Relaxed structures: Sr3Al2O6

In Sr3Al2O6, one O atom in 24 (next to 2 Al) was replaced by P or S. All runs used one cell of 44 atoms, in which the atoms and the lattice relaxed.

Sr3Al2O6 (I4/mmm), relaxed in r2SCAN+D3(BJ)-ATM:
{"group": "I4/mmm", "cell": {"a": 3.741, "c": 20.109}, "sites": [["Al", "4e", 0, 0, 0.396], ["O", "4e", 0, 0, 0.3069], ["O", "8g", 0, 0.5, 0.0857], ["Sr", "2a", 0, 0, 0], ["Sr", "4e", 0, 0, 0.1827]]}

P substituting for O (next to 2 Al) in Sr3Al2O6 (I4/mmm), 1 in 24, spin-polarized, relaxed in HSE06:
44
Lattice="-7.6049 0.0002 0.0119 -0.0002 7.5768 -0.0007 1.917 1.8952 -10.2363" pbc="T T T"
Sr -5.681 5.704 -10.206
Sr -5.681 9.451 -10.204
P -1.911 3.792 -8.726
O -5.701 3.79 -8.569
O -1.899 7.578 -8.493
O 0.064 1.848 -8.378
O 0.064 5.73 -8.365
O -5.697 7.578 -8.445
O -3.86 1.851 -8.329
O -3.859 5.729 -8.331
Al -4.022 3.785 -7.991
Al 0.219 3.784 -8.02
Al -3.814 7.579 -8.03
Al 0.024 7.579 -8.05
Sr -1.89 1.853 -6.469
Sr -1.888 5.73 -6.474
Sr -5.704 1.82 -6.402
Sr -5.707 5.754 -6.411
O -3.981 3.783 -6.211
O 0.176 3.776 -6.239
O -3.769 7.582 -6.218
O -0.019 7.588 -6.241
O -5.74 5.72 -3.952
O -1.85 5.662 -3.987
O -5.735 1.861 -3.904
O -1.853 1.914 -3.94
Sr -3.812 3.78 -3.754
Sr 0.028 3.766 -3.752
Sr -3.787 7.587 -3.729
Sr -0.001 7.601 -3.721
Al -5.742 5.691 -2.184
Al -1.844 5.672 -2.212
Al -5.693 1.887 -2.115
Al -1.89 1.907 -2.144
O -3.787 1.896 -1.877
O -3.789 5.683 -1.919
O -5.7 3.813 -1.764
O -1.884 3.811 -1.764
O 0.007 5.683 -1.789
O -1.885 7.554 -1.791
O 0.008 1.894 -1.735
O -5.698 7.553 -1.725
Sr -3.789 3.955 -0.196
Sr -3.774 7.41 -0.189

P substituting for O (next to 2 Al) in Sr3Al2O6 (I4/mmm), 1 in 24, spin-polarized, relaxed in PBEsol:
44
Lattice="-7.6008 0.0002 0.0086 -0.0002 7.5663 -0.0007 1.9116 1.8925 -10.1694" pbc="T T T"
Sr -5.685 5.696 -10.151
Sr -5.685 9.438 -10.149
P -1.908 3.786 -8.666
O -5.699 3.785 -8.535
O -5.696 7.567 -8.396
O -1.897 7.568 -8.441
O -3.858 1.849 -8.292
O 0.063 1.848 -8.327
O -3.856 5.72 -8.293
O 0.062 5.719 -8.315
Al -4.018 3.78 -7.955
Al 0.216 3.779 -7.976
Al -3.808 7.569 -7.99
Al 0.018 7.568 -8.004
Sr -5.703 1.82 -6.358
Sr -1.889 1.853 -6.422
Sr -5.705 5.743 -6.37
Sr -1.888 5.72 -6.43
O -3.986 3.777 -6.164
O 0.182 3.771 -6.184
O -3.766 7.572 -6.171
O -0.023 7.577 -6.187
O -1.852 5.652 -3.973
O -5.734 1.856 -3.891
O -1.855 1.913 -3.924
O -5.739 5.715 -3.941
Sr -3.812 3.773 -3.73
Sr 0.026 3.76 -3.725
Sr -3.787 7.578 -3.708
Sr -0.003 7.59 -3.698
Al -5.738 5.684 -2.164
Al -1.849 5.664 -2.189
Al -5.691 1.883 -2.091
Al -1.893 1.904 -2.117
O -3.789 1.893 -1.862
O -3.791 5.675 -1.91
O -5.7 3.806 -1.753
O 0.005 5.676 -1.773
O -1.887 7.544 -1.775
O 0.005 1.891 -1.72
O -1.886 3.806 -1.745
O -5.698 7.545 -1.711
Sr -3.792 3.946 -0.189
Sr -3.776 7.402 -0.182

P substituting for O (next to 2 Al) in Sr3Al2O6 (I4/mmm), 1 in 24, spin-polarized, relaxed in r2SCAN:
44
Lattice="-7.6133 0.0002 0.0086 -0.0002 7.5871 -0.0007 1.9148 1.8977 -10.2429" pbc="T T T"
Sr -5.694 5.712 -10.219
Sr -5.694 9.464 -10.218
P -1.911 3.796 -8.735
O -5.708 3.795 -8.572
O -1.901 7.589 -8.493
O 0.065 1.849 -8.381
O 0.064 5.739 -8.369
O -5.705 7.588 -8.449
O -3.867 1.851 -8.344
O -3.865 5.739 -8.346
Al 0.021 7.589 -8.058
Al -4.023 3.79 -8.01
Al 0.215 3.789 -8.031
Al -3.818 7.589 -8.043
Sr -1.893 1.858 -6.466
Sr -1.891 5.735 -6.474
Sr -5.712 1.824 -6.406
Sr -5.715 5.76 -6.417
O -3.979 3.788 -6.224
O 0.17 3.782 -6.245
O -3.776 7.592 -6.228
O -0.02 7.598 -6.245
O -5.748 5.725 -3.957
O -1.855 5.671 -3.987
O -5.742 1.866 -3.908
O -1.859 1.915 -3.94
Sr -3.819 3.785 -3.76
Sr 0.025 3.771 -3.754
Sr -3.793 7.597 -3.736
Sr -0.003 7.611 -3.726
Al -5.75 5.699 -2.184
Al -1.85 5.68 -2.208
Al -5.7 1.89 -2.113
Al -1.897 1.909 -2.139
O -3.795 1.899 -1.879
O -3.797 5.69 -1.926
O -5.709 3.818 -1.771
O -1.889 3.817 -1.769
O 0.005 5.691 -1.792
O -1.89 7.564 -1.793
O 0.005 1.897 -1.736
O -5.708 7.564 -1.735
Sr -3.797 3.963 -0.19
Sr -3.783 7.417 -0.185

P substituting for O (next to 2 Al) in Sr3Al2O6 (I4/mmm), 1 in 24, spin-polarized, relaxed in r2SCAN+D3(BJ)-ATM:
44
Lattice="-7.5929 0.0002 0.0085 -0.0002 7.5681 -0.0007 1.9095 1.8929 -10.2092" pbc="T T T"
Sr -5.679 5.698 -10.187
Sr -5.68 9.44 -10.186
P -1.906 3.786 -8.711
O -5.693 3.786 -8.547
O -1.896 7.57 -8.465
O 0.063 1.845 -8.356
O -5.69 7.569 -8.423
O -3.855 1.847 -8.321
O -3.853 5.724 -8.323
O 0.062 5.724 -8.345
Al -4.011 3.781 -7.987
Al 0.213 3.78 -8.008
Al -3.807 7.57 -8.019
Al 0.02 7.57 -8.033
Sr -1.887 5.717 -6.451
Sr -5.696 1.82 -6.385
Sr -1.889 1.856 -6.443
Sr -5.699 5.745 -6.397
O -3.965 3.779 -6.203
O 0.166 3.772 -6.223
O -3.766 7.573 -6.206
O -0.02 7.579 -6.222
O -1.85 5.656 -3.976
O -5.726 1.862 -3.897
O -1.855 1.91 -3.928
O -5.733 5.71 -3.947
Sr -3.808 3.775 -3.747
Sr 0.025 3.761 -3.742
Sr -3.783 7.579 -3.725
Sr -0.003 7.592 -3.715
Al -5.734 5.684 -2.175
Al -1.846 5.666 -2.199
Al -5.684 1.885 -2.102
Al -1.892 1.904 -2.127
O -3.785 1.894 -1.869
O -3.787 5.676 -1.92
O -5.694 3.808 -1.763
O -1.884 3.808 -1.76
O 0.005 5.676 -1.784
O -1.884 7.545 -1.785
O 0.005 1.892 -1.728
O -5.693 7.545 -1.728
Sr -3.787 3.955 -0.186
Sr -3.773 7.396 -0.181

S substituting for O (next to 2 Al) in Sr3Al2O6 (I4/mmm), 1 in 24, relaxed in HSE06:
44
Lattice="-7.6808 0.0002 0.0022 -0.0002 7.5198 -0.0005 1.923 1.8806 -10.1631" pbc="T T T"
Sr -5.758 5.671 -10.153
Sr -5.759 9.37 -10.152
S -1.922 3.761 -8.568
O -5.76 3.761 -8.501
O 0.091 1.84 -8.363
O 0.091 5.68 -8.351
O -5.76 7.521 -8.365
O -1.919 7.522 -8.403
O -3.932 1.841 -8.345
O -3.931 5.681 -8.348
Al -4.058 3.758 -7.974
Al 0.218 3.756 -7.981
Al -3.883 7.521 -7.999
Al 0.044 7.522 -8.004
Sr -1.914 5.701 -6.454
Sr -5.762 1.813 -6.382
Sr -1.917 1.823 -6.448
Sr -5.766 5.705 -6.391
O 0.144 3.748 -6.209
O -3.985 3.757 -6.202
O -3.822 7.524 -6.193
O -0.016 7.531 -6.2
O -1.887 5.625 -3.96
O -5.777 1.855 -3.89
O -1.901 1.894 -3.916
O -5.792 5.668 -3.934
Sr 0.014 3.743 -3.722
Sr -3.851 3.754 -3.728
Sr -3.833 7.527 -3.7
Sr -0.006 7.538 -3.692
Al -5.793 5.645 -2.165
Al -1.885 5.631 -2.184
Al -5.755 1.875 -2.106
Al -1.921 1.889 -2.124
O -3.836 5.639 -1.893
O -3.836 1.882 -1.816
O -0.001 5.64 -1.795
O -1.917 7.502 -1.754
O 0 1.881 -1.744
O -5.762 3.779 -1.736
O -1.916 3.778 -1.734
O -5.76 7.501 -1.707
Sr -3.838 3.903 -0.133
Sr -3.829 7.375 -0.129

S substituting for O (next to 2 Al) in Sr3Al2O6 (I4/mmm), 1 in 24, relaxed in PBEsol:
44
Lattice="-7.6731 0.0001 0.0014 -0.0001 7.5138 -0.0004 1.92 1.8789 -10.0954" pbc="T T T"
Sr 1.919 5.668 -10.09
Sr 1.919 9.361 -10.089
O -5.755 3.758 -8.461
S -1.92 3.758 -8.507
O -1.917 7.515 -8.351
O -3.925 1.843 -8.299
O 0.088 1.842 -8.313
O -3.922 5.673 -8.303
O 0.086 5.672 -8.302
O -5.755 7.516 -8.316
Al -3.874 7.515 -7.957
Al 0.039 7.516 -7.96
Al -4.052 3.755 -7.93
Al 0.215 3.754 -7.934
Sr -1.915 1.823 -6.401
Sr -5.76 5.7 -6.35
Sr -1.912 5.695 -6.407
Sr -5.757 1.813 -6.341
O 0.147 3.746 -6.155
O -3.985 3.754 -6.149
O -3.816 7.517 -6.145
O -0.019 7.524 -6.149
O -5.772 1.852 -3.875
O -1.899 1.892 -3.9
O -1.885 5.62 -3.944
O -5.787 5.665 -3.92
Sr -3.848 3.75 -3.704
Sr 0.014 3.74 -3.697
Sr -3.829 7.522 -3.679
Sr -0.007 7.532 -3.669
Al -1.886 5.627 -2.161
Al -5.751 1.873 -2.081
Al -1.92 1.888 -2.099
Al -5.786 5.641 -2.143
O -3.833 5.635 -1.878
O -3.833 1.879 -1.798
O -0.001 5.634 -1.78
O -0.001 1.879 -1.728
O -5.756 3.775 -1.722
O -1.915 3.774 -1.716
O -5.754 7.496 -1.69
O -1.917 7.497 -1.736
Sr -3.836 3.897 -0.127
Sr -3.826 7.372 -0.123

S substituting for O (next to 2 Al) in Sr3Al2O6 (I4/mmm), 1 in 24, relaxed in r2SCAN:
44
Lattice="-7.6867 0.0002 0.0018 -0.0002 7.5302 -0.0005 1.9241 1.8832 -10.169" pbc="T T T"
Sr 1.923 5.68 -10.164
Sr 1.923 9.382 -10.161
S -1.922 3.765 -8.571
O -5.765 3.768 -8.506
O -3.934 1.842 -8.352
O 0.09 1.842 -8.368
O -3.936 5.691 -8.356
O 0.092 5.689 -8.357
O -5.765 7.53 -8.369
O -1.921 7.533 -8.404
Al -4.06 3.763 -7.986
Al 0.217 3.762 -7.991
Al -3.885 7.532 -8.008
Al 0.043 7.533 -8.012
Sr -1.915 5.708 -6.452
Sr -5.767 1.817 -6.385
Sr -1.918 1.827 -6.445
Sr -5.77 5.712 -6.393
O -3.986 3.762 -6.209
O 0.142 3.754 -6.215
O -3.825 7.534 -6.2
O -0.016 7.541 -6.205
O -1.889 5.634 -3.96
O -5.781 1.858 -3.891
O -1.903 1.896 -3.915
O -5.796 5.675 -3.935
Sr 0.014 3.748 -3.726
Sr -3.855 3.759 -3.733
Sr -3.836 7.538 -3.706
Sr -0.006 7.548 -3.697
Al -1.888 5.639 -2.181
Al -5.797 5.653 -2.163
Al -5.759 1.878 -2.102
Al -1.924 1.892 -2.12
O -3.84 5.646 -1.896
O -3.839 1.885 -1.813
O -0.001 5.649 -1.798
O -1.917 7.512 -1.757
O 0 1.882 -1.744
O -5.766 3.783 -1.741
O -1.918 3.782 -1.738
O -5.767 7.512 -1.712
Sr -3.842 3.91 -0.129
Sr -3.832 7.384 -0.127

S substituting for O (next to 2 Al) in Sr3Al2O6 (I4/mmm), 1 in 24, relaxed in r2SCAN+D3(BJ)-ATM:
44
Lattice="-7.666 0.0002 0.0023 -0.0002 7.5135 -0.0005 1.9195 1.879 -10.1385" pbc="T T T"
Sr -5.747 5.668 -10.13
Sr -5.747 9.361 -10.129
S -1.918 3.758 -8.551
O -5.749 3.758 -8.482
O -1.915 7.515 -8.377
O -3.923 1.84 -8.327
O 0.09 1.839 -8.344
O -3.923 5.676 -8.33
O 0.09 5.675 -8.333
O -5.749 7.515 -8.346
Al -4.047 3.755 -7.964
Al 0.214 3.753 -7.97
Al -3.873 7.515 -7.988
Al 0.042 7.516 -7.993
Sr -5.751 1.813 -6.364
Sr -1.913 1.825 -6.425
Sr -5.754 5.699 -6.374
Sr -1.91 5.693 -6.433
O 0.14 3.746 -6.195
O -3.974 3.754 -6.189
O -3.816 7.517 -6.179
O -0.015 7.524 -6.185
O -1.882 5.621 -3.951
O -5.765 1.855 -3.879
O -1.898 1.891 -3.904
O -5.781 5.661 -3.926
Sr 0.014 3.739 -3.716
Sr -3.843 3.75 -3.722
Sr -3.826 7.521 -3.695
Sr -0.005 7.532 -3.687
Al -5.781 5.64 -2.154
Al -1.882 5.627 -2.172
Al -5.744 1.874 -2.09
Al -1.918 1.887 -2.107
O -3.829 5.634 -1.891
O -3.829 1.88 -1.804
O 0 5.635 -1.792
O 0 1.879 -1.736
O -5.75 3.775 -1.733
O -1.913 3.775 -1.731
O -5.749 7.495 -1.705
O -1.913 7.495 -1.75
Sr -3.831 3.903 -0.128
Sr -3.821 7.366 -0.125
